Relaxed structures: MgCu4In

In MgCu4In, one In atom in 4 was replaced by Al or Zn. All runs used one cell of 24 atoms, in which the atoms and the lattice relaxed.

MgCu4In (F-43m), relaxed in LDA (our DFT code):
{"group": "F-43m", "cell": {"a": 6.867}, "sites": [["Cu", "16e", 0.1253, 0.1253, 0.3747], ["In", "4d", 0.25, 0.25, 0.75], ["Mg", "4a", 0, 0, 0]]}

MgCu4In (F-43m), relaxed in SG4 (VASP):
{"group": "F-43m", "cell": {"a": 6.97}, "sites": [["Cu", "16e", 0.1253, 0.1253, 0.3747], ["In", "4d", 0.25, 0.25, 0.75], ["Mg", "4a", 0, 0, 0]]}

MgCu4In (F-43m), relaxed in r2SCAN+rVV10 (our DFT code):
{"group": "F-43m", "cell": {"a": 6.957}, "sites": [["Cu", "16e", 0.1253, 0.1253, 0.3747], ["In", "4d", 0.25, 0.25, 0.75], ["Mg", "4a", 0, 0, 0]]}

MgCu4In (F-43m), relaxed in HSE06 (our DFT code):
{"group": "F-43m", "cell": {"a": 7.071}, "sites": [["Cu", "16e", 0.1253, 0.1253, 0.3747], ["In", "4d", 0.25, 0.25, 0.75], ["Mg", "4a", 0, 0, 0]]}

Al substituting for In in MgCu4In (F-43m), 1 in 4, relaxed in r2SCAN (our DFT code):
{"group": "P-43m", "cell": {"a": 6.951}, "sites": [["Al", "1b", 0.5, 0.5, 0.5], ["Cu", "4e", 0.1252, 0.1252, 0.1252], ["Cu", "12i", 0.129, 0.3774, 0.3774], ["In", "3d", 0, 0, 0.5], ["Mg", "4e", 0.2528, 0.2528, 0.7472]]}

Al substituting for In in MgCu4In (F-43m), 1 in 4, relaxed in PBEsol (VASP):
{"group": "P-43m", "cell": {"a": 6.934}, "sites": [["Al", "1b", 0.5, 0.5, 0.5], ["Cu", "4e", 0.1253, 0.1253, 0.1253], ["Cu", "12i", 0.1288, 0.3774, 0.3774], ["In", "3d", 0, 0, 0.5], ["Mg", "4e", 0.2523, 0.2523, 0.7477]]}

Al substituting for In in MgCu4In (F-43m), 1 in 4, relaxed in LDA (our DFT code):
{"group": "P-43m", "cell": {"a": 6.837}, "sites": [["Al", "1b", 0.5, 0.5, 0.5], ["Cu", "4e", 0.1253, 0.1253, 0.1253], ["Cu", "12i", 0.1288, 0.3773, 0.3773], ["In", "3d", 0, 0, 0.5], ["Mg", "4e", 0.2521, 0.2521, 0.7479]]}

Al substituting for In in MgCu4In (F-43m), 1 in 4, relaxed in SG4 (VASP):
{"group": "P-43m", "cell": {"a": 6.942}, "sites": [["Al", "1b", 0.5, 0.5, 0.5], ["Cu", "4e", 0.1253, 0.1253, 0.1253], ["Cu", "12i", 0.1287, 0.3772, 0.3772], ["In", "3d", 0, 0, 0.5], ["Mg", "4e", 0.2524, 0.2524, 0.7476]]}

Al substituting for In in MgCu4In (F-43m), 1 in 4, relaxed in r2SCAN+rVV10 (our DFT code):
{"group": "P-43m", "cell": {"a": 6.924}, "sites": [["Al", "1b", 0.5, 0.5, 0.5], ["Cu", "4e", 0.1252, 0.1252, 0.1252], ["Cu", "12i", 0.1288, 0.3773, 0.3773], ["In", "3d", 0, 0, 0.5], ["Mg", "4e", 0.2527, 0.2527, 0.7473]]}

Al substituting for In in MgCu4In (F-43m), 1 in 4, relaxed in HSE06 (our DFT code):
{"group": "P-43m", "cell": {"a": 7.036}, "sites": [["Al", "1b", 0.5, 0.5, 0.5], ["Cu", "4e", 0.1253, 0.1253, 0.1253], ["Cu", "12i", 0.1287, 0.3773, 0.3773], ["In", "3d", 0, 0, 0.5], ["Mg", "4e", 0.253, 0.253, 0.747]]}

Zn substituting for In in MgCu4In (F-43m), 1 in 4, relaxed in r2SCAN (our DFT code):
{"group": "P-43m", "cell": {"a": 6.953}, "sites": [["Cu", "4e", 0.1249, 0.1249, 0.1249], ["Cu", "12i", 0.1271, 0.3763, 0.3763], ["In", "3d", 0, 0, 0.5], ["Mg", "4e", 0.2564, 0.2564, 0.7436], ["Zn", "1b", 0.5, 0.5, 0.5]]}

Zn substituting for In in MgCu4In (F-43m), 1 in 4, relaxed in PBEsol (VASP):
{"group": "P-43m", "cell": {"a": 6.935}, "sites": [["Cu", "4e", 0.1249, 0.1249, 0.1249], ["Cu", "12i", 0.1271, 0.3763, 0.3763], ["In", "3d", 0, 0, 0.5], ["Mg", "4e", 0.2563, 0.2563, 0.7437], ["Zn", "1b", 0.5, 0.5, 0.5]]}

Zn substituting for In in MgCu4In (F-43m), 1 in 4, relaxed in LDA (our DFT code):
{"group": "P-43m", "cell": {"a": 6.835}, "sites": [["Cu", "4e", 0.125, 0.125, 0.125], ["Cu", "12i", 0.1271, 0.3763, 0.3763], ["In", "3d", 0, 0, 0.5], ["Mg", "4e", 0.2566, 0.2566, 0.7434], ["Zn", "1b", 0.5, 0.5, 0.5]]}

Zn substituting for In in MgCu4In (F-43m), 1 in 4, relaxed in SG4 (VASP):
{"group": "P-43m", "cell": {"a": 6.941}, "sites": [["Cu", "4e", 0.125, 0.125, 0.125], ["Cu", "12i", 0.127, 0.3762, 0.3762], ["In", "3d", 0, 0, 0.5], ["Mg", "4e", 0.2561, 0.2561, 0.7439], ["Zn", "1b", 0.5, 0.5, 0.5]]}

Zn substituting for In in MgCu4In (F-43m), 1 in 4, relaxed in r2SCAN+rVV10 (our DFT code):
{"group": "P-43m", "cell": {"a": 6.925}, "sites": [["Cu", "4e", 0.1249, 0.1249, 0.1249], ["Cu", "12i", 0.1271, 0.3763, 0.3763], ["In", "3d", 0, 0, 0.5], ["Mg", "4e", 0.2563, 0.2563, 0.7437], ["Zn", "1b", 0.5, 0.5, 0.5]]}

Zn substituting for In in MgCu4In (F-43m), 1 in 4, relaxed in HSE06 (our DFT code):
{"group": "P-43m", "cell": {"a": 7.045}, "sites": [["Cu", "4e", 0.1248, 0.1248, 0.1248], ["Cu", "12i", 0.1266, 0.3761, 0.3761], ["In", "3d", 0, 0, 0.5], ["Mg", "4e", 0.2559, 0.2559, 0.7441], ["Zn", "1b", 0.5, 0.5, 0.5]]}
